Relaxed structures: HfSi3O8

Shear strain was applied to HfSi3O8 between [010] and [100]. The strain is the decrease of the right angle between them, in hundredths of a radian. Indices refer to the conventional cell of the ordered crystal (C2/m). Only the atoms relaxed in the strained cells.

HfSi3O8 (C2/m), +0.75% shear strain between [010] and [100], relaxed in PBEsol (VASP):
{"group": "P-1", "cell": {"a": 4.354, "b": 5.136, "c": 5.172, "alpha": 67.56, "beta": 88.11, "gamma": 88.11}, "sites": [["Hf", "1g", 0, 0.5, 0.5], ["O", "2i", 0.2076, 0.6783, 0.1189], ["O", "2i", 0.2083, 0.1182, 0.679], ["O", "2i", 0.2826, 0.1603, 0.1599], ["O", "2i", 0.3504, 0.6531, 0.6538], ["Si", "1a", 0, 0, 0], ["Si", "1e", 0.5, 0.5, 0], ["Si", "1f", 0.5, 0, 0.5]]}

HfSi3O8 (C2/m), +1.5% shear strain between [010] and [100], relaxed in PBEsol (VASP):
{"group": "P-1", "cell": {"a": 4.354, "b": 5.118, "c": 5.19, "alpha": 67.56, "beta": 88.1, "gamma": 88.12}, "sites": [["Hf", "1g", 0, 0.5, 0.5], ["O", "2i", 0.2072, 0.6779, 0.1193], ["O", "2i", 0.2086, 0.1178, 0.6793], ["O", "2i", 0.2826, 0.1605, 0.1597], ["O", "2i", 0.3504, 0.6527, 0.6541], ["Si", "1a", 0, 0, 0], ["Si", "1e", 0.5, 0.5, 0], ["Si", "1f", 0.5, 0, 0.5]]}

HfSi3O8 (C2/m), +2.25% shear strain between [010] and [100], relaxed in PBEsol (VASP):
{"group": "P-1", "cell": {"a": 4.354, "b": 5.1, "c": 5.207, "alpha": 67.56, "beta": 88.1, "gamma": 88.12}, "sites": [["Hf", "1g", 0, 0.5, 0.5], ["O", "2i", 0.2067, 0.6775, 0.1196], ["O", "2i", 0.2089, 0.1174, 0.6796], ["O", "2i", 0.2828, 0.1605, 0.1594], ["O", "2i", 0.3506, 0.6522, 0.6544], ["Si", "1a", 0, 0, 0], ["Si", "1e", 0.5, 0.5, 0], ["Si", "1f", 0.5, 0, 0.5]]}
